Relaxed structures: C2HCl5

In C2HCl5 at 1.5 GPa, every Cl atom was replaced by Br or I. Each began in the structure of C2HCl5, and the atoms and the lattice relaxed at 1.5 GPa within its symmetry.

C2HCl5 (Pnma), at 1.5 GPa, relaxed in r2SCAN+D3(BJ) (our DFT code):
{"group": "Pnma", "cell": {"a": 10.098, "b": 10.157, "c": 5.936}, "sites": [["C", "4c", 0.0488, 0.25, 0.8375], ["C", "4c", 0.1863, 0.25, 0.9495], ["Cl", "4c", 0.0795, 0.75, 0.9611], ["Cl", "8d", 0.0376, 0.1088, 0.6639], ["Cl", "8d", 0.2089, 0.1067, 0.1131], ["H", "4c", 0.2393, 0.75, 0.3169]]}

C2HCl5 (Pnma), at 1.5 GPa, relaxed in r2SCAN+rVV10+SOC (our DFT code):
{"group": "Pnma", "cell": {"a": 10.109, "b": 10.108, "c": 5.89}, "sites": [["C", "4c", 0.0488, 0.25, 0.8384], ["C", "4c", 0.1869, 0.25, 0.9484], ["Cl", "4c", 0.078, 0.75, 0.956], ["Cl", "8d", 0.0364, 0.1081, 0.6638], ["Cl", "8d", 0.2102, 0.1059, 0.113], ["H", "4c", 0.2394, 0.75, 0.3132]]}

C2HCl5 (Pnma), at 1.5 GPa, relaxed in optB88-vdW (SIESTA):
{"group": "Pnma", "cell": {"a": 10.072, "b": 10.249, "c": 5.972}, "sites": [["C", "4c", 0.0479, 0.25, 0.8364], ["C", "4c", 0.1872, 0.25, 0.9529], ["Cl", "4c", 0.0848, 0.75, 0.9619], ["Cl", "8d", 0.0383, 0.1074, 0.6603], ["Cl", "8d", 0.2079, 0.1048, 0.1186], ["H", "4c", 0.2345, 0.75, 0.3186]]}

C2HBr5 (Pnma), at 1.5 GPa, relaxed in r2SCAN+D3(BJ) (our DFT code):
{"group": "Pnma", "cell": {"a": 10.319, "b": 10.949, "c": 6.411}, "sites": [["Br", "4c", 0.0937, 0.75, 0.9729], ["Br", "8d", 0.0442, 0.1072, 0.6535], ["Br", "8d", 0.2041, 0.1045, 0.1122], ["C", "4c", 0.0502, 0.25, 0.8343], ["C", "4c", 0.1807, 0.25, 0.9448], ["H", "4c", 0.2421, 0.75, 0.3293]]}

C2HBr5 (Pnma), at 1.5 GPa, relaxed in rVV10 (our DFT code):
{"group": "Pnma", "cell": {"a": 10.228, "b": 10.981, "c": 6.427}, "sites": [["Br", "4c", 0.0992, 0.75, 0.9745], ["Br", "8d", 0.0456, 0.1058, 0.6496], ["Br", "8d", 0.2036, 0.1026, 0.117], ["C", "4c", 0.0499, 0.25, 0.8339], ["C", "4c", 0.1808, 0.25, 0.9469], ["H", "4c", 0.2392, 0.75, 0.3338]]}

C2HBr5 (Pnma), at 1.5 GPa, relaxed in r2SCAN+rVV10+SOC (our DFT code):
{"group": "Pnma", "cell": {"a": 10.235, "b": 10.925, "c": 6.406}, "sites": [["Br", "4c", 0.096, 0.75, 0.9733], ["Br", "8d", 0.0436, 0.107, 0.6526], ["Br", "8d", 0.2033, 0.104, 0.1129], ["C", "4c", 0.0494, 0.25, 0.8339], ["C", "4c", 0.1806, 0.25, 0.9452], ["H", "4c", 0.241, 0.75, 0.3302]]}

C2HBr5 (Pnma), at 1.5 GPa, relaxed in optB88-vdW (SIESTA):
{"group": "Pnma", "cell": {"a": 10.155, "b": 11.091, "c": 6.538}, "sites": [["Br", "4c", 0.1043, 0.75, 0.9798], ["Br", "8d", 0.0454, 0.1066, 0.6521], ["Br", "8d", 0.2001, 0.1034, 0.1174], ["C", "4c", 0.0475, 0.25, 0.8332], ["C", "4c", 0.1804, 0.25, 0.9505], ["H", "4c", 0.2362, 0.75, 0.3375]]}

C2HI5 (Pnma), at 1.5 GPa, relaxed in r2SCAN+D3(BJ) (our DFT code):
{"group": "Pnma", "cell": {"a": 11.143, "b": 11.949, "c": 6.873}, "sites": [["C", "4c", 0.0537, 0.25, 0.8317], ["C", "4c", 0.1741, 0.25, 0.9314], ["H", "4c", 0.2461, 0.25, 0.8241], ["I", "4c", 0.0956, 0.75, 0.9696], ["I", "8d", 0.0498, 0.106, 0.6369], ["I", "8d", 0.2043, 0.1014, 0.1032]]}

C2HI5 (Pnma), at 1.5 GPa, relaxed in rVV10 (our DFT code):
{"group": "Pnma", "cell": {"a": 11.026, "b": 12.033, "c": 6.874}, "sites": [["C", "4c", 0.0529, 0.25, 0.8312], ["C", "4c", 0.1739, 0.25, 0.9317], ["H", "4c", 0.2486, 0.25, 0.8263], ["I", "4c", 0.1012, 0.75, 0.9694], ["I", "8d", 0.0502, 0.106, 0.6297], ["I", "8d", 0.2037, 0.0994, 0.1058]]}

C2HI5 (Pnma), at 1.5 GPa, relaxed in r2SCAN+rVV10+SOC (our DFT code):
{"group": "Pnma", "cell": {"a": 11.056, "b": 11.95, "c": 6.874}, "sites": [["C", "4c", 0.0528, 0.25, 0.8319], ["C", "4c", 0.1736, 0.25, 0.9315], ["H", "4c", 0.2469, 0.25, 0.8251], ["I", "4c", 0.0982, 0.75, 0.9689], ["I", "8d", 0.0486, 0.106, 0.6358], ["I", "8d", 0.2029, 0.1008, 0.1041]]}

C2HI5 (Pnma), at 1.5 GPa, relaxed in optB88-vdW (SIESTA):
{"group": "Pnma", "cell": {"a": 10.986, "b": 12.152, "c": 6.997}, "sites": [["C", "4c", 0.0509, 0.25, 0.8305], ["C", "4c", 0.1737, 0.25, 0.9353], ["H", "4c", 0.2488, 0.75, 0.3298], ["I", "4c", 0.1056, 0.75, 0.9745], ["I", "8d", 0.0508, 0.1061, 0.6327], ["I", "8d", 0.2007, 0.1002, 0.1066]]}
